Relaxed structures: PbSnSeTe

Biaxial strain was applied to PbSnSeTe in the (001) plane. Positive strain is tensile. Indices refer to the conventional cell of the ordered crystal (P4/mmm). The atoms and the rest of the lattice relaxed, so that the only stress is the imposed one.

PbSnSeTe (P4/mmm), -3% biaxial strain in the (001) plane, relaxed in PBE (GPAW):
{"group": "P4/mmm", "cell": {"a": 4.347, "c": 6.328}, "sites": [["Pb", "1a", 0, 0, 0], ["Se", "1b", 0, 0, 0.5], ["Sn", "1d", 0.5, 0.5, 0.5], ["Te", "1c", 0.5, 0.5, 0]]}

PbSnSeTe (P4/mmm), -1.5% biaxial strain in the (001) plane, relaxed in PBE (GPAW):
{"group": "P4/mmm", "cell": {"a": 4.415, "c": 6.316}, "sites": [["Pb", "1a", 0, 0, 0], ["Se", "1b", 0, 0, 0.5], ["Sn", "1d", 0.5, 0.5, 0.5], ["Te", "1c", 0.5, 0.5, 0]]}

PbSnSeTe (P4/mmm), +1.5% biaxial strain in the (001) plane, relaxed in PBE (GPAW):
{"group": "P4/mmm", "cell": {"a": 4.549, "c": 6.289}, "sites": [["Pb", "1a", 0, 0, 0], ["Se", "1b", 0, 0, 0.5], ["Sn", "1d", 0.5, 0.5, 0.5], ["Te", "1c", 0.5, 0.5, 0]]}

PbSnSeTe (P4/mmm), +3% biaxial strain in the (001) plane, relaxed in PBE (GPAW):
{"group": "P4/mmm", "cell": {"a": 4.616, "c": 6.274}, "sites": [["Pb", "1a", 0, 0, 0], ["Se", "1b", 0, 0, 0.5], ["Sn", "1d", 0.5, 0.5, 0.5], ["Te", "1c", 0.5, 0.5, 0]]}

PbSnSeTe (P4/mmm), +3% biaxial strain in the (001) plane, other dimensions held, relaxed in PBE (GPAW):
{"group": "P4/mmm", "cell": {"a": 4.616, "c": 6.303}, "sites": [["Pb", "1a", 0, 0, 0], ["Se", "1b", 0, 0, 0.5], ["Sn", "1d", 0.5, 0.5, 0.5], ["Te", "1c", 0.5, 0.5, 0]]}
